Relaxed structures: ScTe

Biaxial strain was applied to ScTe in the (0001) plane. Positive strain is tensile. The atoms and the rest of the lattice relaxed, so that the only stress is the imposed one.

ScTe (P63/mmc), +1% biaxial strain in the (0001) plane, relaxed in PBEsol:
{"group": "P6_3/mmc", "cell": {"a": 4.083, "c": 6.861}, "sites": [["Sc", "2a", 0, 0, 0], ["Te", "2c", "1/3", "2/3", 0.25]]}

ScTe (P63/mmc), +2% biaxial strain in the (0001) plane, relaxed in PBEsol:
{"group": "P6_3/mmc", "cell": {"a": 4.123, "c": 6.779}, "sites": [["Sc", "2a", 0, 0, 0], ["Te", "2c", "1/3", "2/3", 0.25]]}

ScTe (P63/mmc), +3% biaxial strain in the (0001) plane, relaxed in PBEsol:
{"group": "P6_3/mmc", "cell": {"a": 4.164, "c": 6.7}, "sites": [["Sc", "2a", 0, 0, 0], ["Te", "2c", "1/3", "2/3", 0.25]]}

ScTe (P63/mmc), +3% biaxial strain in the (0001) plane, other dimensions held, relaxed in PBEsol:
{"group": "P6_3/mmc", "cell": {"a": 4.164, "c": 6.939}, "sites": [["Sc", "2a", 0, 0, 0], ["Te", "2c", "1/3", "2/3", 0.25]]}
